Relaxed structures: Pd5Al3

One point defect at a time was put into Pd5Al3: Al vacancy; Xe interstitial. The perfect cell has 32 atoms. Its lattice was held, and the atoms relaxed.

A neutral Al vacancy in Pd5Al3 (P63/mcm), 32-atom cell, relaxed in r2SCAN (VASP):
{"group": "Amm2", "cell": {"a": 10.451, "b": 12.495, "c": 7.214}, "sites": [["Al", "2a", 0, 0, 0.6062], ["Al", "4c", 0.2542, 0, 0.4037], ["Al", "4d", 0, 0.1988, 0.2025], ["Al", "4e", 0.5, 0.1972, 0.1857], ["Al", "8f", 0.2597, 0.1979, 0.8015], ["Pd", "2a", 0, 0, 0.2536], ["Pd", "2b", 0.5, 0, 0.2505], ["Pd", "4c", 0.2323, 0, 0.7598], ["Pd", "4d", 0, 0.1248, 0.881], ["Pd", "4e", 0.5, 0.1177, 0.8691], ["Pd", "8f", 0.126, 0.168, 0.5032], ["Pd", "8f", 0.2456, 0.1219, 0.1246], ["Pd", "8f", 0.3766, 0.1639, 0.4914]]}

A neutral Al vacancy in Pd5Al3 (P63/mcm), 32-atom cell, relaxed in PBEsol (GPAW):
{"group": "Amm2", "cell": {"a": 10.403, "b": 12.455, "c": 7.191}, "sites": [["Al", "2a", 0, 0, 0.6063], ["Al", "4c", 0.255, 0, 0.4046], ["Al", "4d", 0, 0.199, 0.2033], ["Al", "4e", 0.5, 0.1963, 0.1837], ["Al", "8f", 0.2599, 0.1978, 0.8018], ["Pd", "2a", 0, 0, 0.2508], ["Pd", "2b", 0.5, 0, 0.2486], ["Pd", "4c", 0.2329, 0, 0.7634], ["Pd", "4d", 0, 0.1231, 0.8831], ["Pd", "4e", 0.5, 0.1155, 0.866], ["Pd", "8f", 0.1261, 0.1679, 0.5036], ["Pd", "8f", 0.2452, 0.1205, 0.1237], ["Pd", "8f", 0.3769, 0.1636, 0.4917]]}

A neutral Xe interstitial in Pd5Al3 (P63/mcm), 32-atom cell, relaxed in r2SCAN (VASP):
33
Lattice="7.2141 0 0 -3.607 6.2476 0 0 0 10.4513" pbc="T T T"
Pd 3.299 1.614 0.018
Pd 0.56 4.198 0.018
Al -0.058 0.1 0.061
Xe -2.057 3.563 0.901
Al 1.479 2.378 1.472
Al 0.808 6.156 1.472
Pd 2.749 4.703 1.815
Pd -1.84 6.218 1.815
Pd -0.734 1.272 2.056
Pd 3.677 1.927 2.686
Pd 0.1 4.027 2.686
Al 2.197 3.668 4.038
Al -0.668 6.178 4.038
Al -1.432 2.48 4.123
Pd 0.944 1.48 4.194
Pd -2.727 4.723 4.173
Pd 1.853 6.17 4.194
Pd 3.638 2.045 5.272
Pd 0.017 4.119 5.272
Pd -0.858 1.487 6.489
Al 1.473 2.448 6.503
Al -2.15 3.724 6.482
Pd 2.692 4.629 6.457
Pd -1.748 6.231 6.457
Al 0.75 6.196 6.503
Pd 3.676 2.02 7.878
Pd 0.02 4.074 7.878
Pd -2.794 4.84 8.623
Pd 0.94 1.498 8.813
Pd 1.839 6.182 8.813
Al -1.371 2.375 8.873
Al 2.309 3.667 9.001
Al -0.723 6.081 9.001

A neutral Xe interstitial in Pd5Al3 (P63/mcm), 32-atom cell, relaxed in PBEsol (GPAW):
33
Lattice="7.191 0 0 -3.5955 6.2276 0 0 0 10.4028" pbc="T T T"
Pd 3.318 1.645 0.011
Pd 0.512 4.177 0.011
Al -0.037 0.065 0.056
Xe -2.06 3.569 0.945
Al 1.464 2.371 1.437
Al 0.81 6.145 1.437
Pd 2.736 4.678 1.8
Pd -1.824 6.197 1.8
Pd -0.737 1.277 2.024
Pd 3.661 1.936 2.661
Pd 0.089 4.025 2.661
Al 2.188 3.653 4.016
Al -0.662 6.159 4.016
Al -1.428 2.473 4.089
Pd -2.73 4.728 4.145
Pd 0.925 1.456 4.17
Pd 1.872 6.154 4.17
Pd 3.625 2.033 5.243
Pd 0.022 4.105 5.243
Al -2.138 3.703 6.447
Pd 2.698 4.633 6.426
Pd -1.766 6.207 6.426
Pd -0.847 1.467 6.474
Al 1.473 2.443 6.477
Al 0.744 6.174 6.477
Pd 3.668 2.01 7.836
Pd 0.021 4.056 7.836
Pd -2.78 4.815 8.581
Pd 0.946 1.492 8.774
Pd 1.83 6.154 8.774
Al -1.37 2.372 8.889
Al 2.312 3.658 8.996
Al -0.729 6.054 8.996
